Crystal record: PtCd2Zn (Pmm2)

The starting structure is that of AuCd (Pmma), with Au replaced by equal parts of Pt and Zn in one ordered arrangement.

Structure relaxed by PBE in a DFT program. Relaxed separately: the machine-learned potential PET-MAD-S 1.6 and r2SCAN.

Computing times, on virtual CPUs of a shared Intel Xeon (Granite Rapids) server
Method | k-points | One run
PBE | 12×8×7 | 1.8 min on 1 CPU
r2SCAN | 12×8×7 | 70 s on 1 CPU
PET-MAD-S 1.6 | n/a | under 1 s on 1 CPU
One run is the wall time to compute the 4-atom cell from scratch, at fixed geometry with those k-points, plus any analysis of its bands, orbitals and charges, which differs between methods.

The density of states is a broadened average over interpolated bands, and can be 20% or more from the value at the Fermi level itself. The k-mesh alone can make changes of about 3% in the density of states, so its trend here is hardly resolved.

The crystal is orthorhombic (Pmm2). Its primitive cell in JSON:
{"lattice_angstrom": [[3.0363, 0.0, 0.0], [0.0, 4.6092, 0.0], [0.0, 0.0, 5.1141]], "species": ["Zn", "Cd", "Cd", "Pt"], "fractional": [[0.5, 0.0, 0.8535], [0.0, 0.5, 0.6708], [0.0, 0.0, 0.325], [0.5, 0.5, 0.1507]]}

At 0 K, PET-MAD-S 1.6 finds almost no stiffness against one strain.

Property | PBE | PET-MAD-S 1.6 | r2SCAN
Formation energy (eV/atom) | −0.179 | −0.217 | −0.215
Volume per atom (Å³) | 17.89 | 17.33 | 17.28
Density of states within 0.4 eV of E_F (states/eV per atom) | 0.34 | n/a | 0.31

It has no band gap in PBE.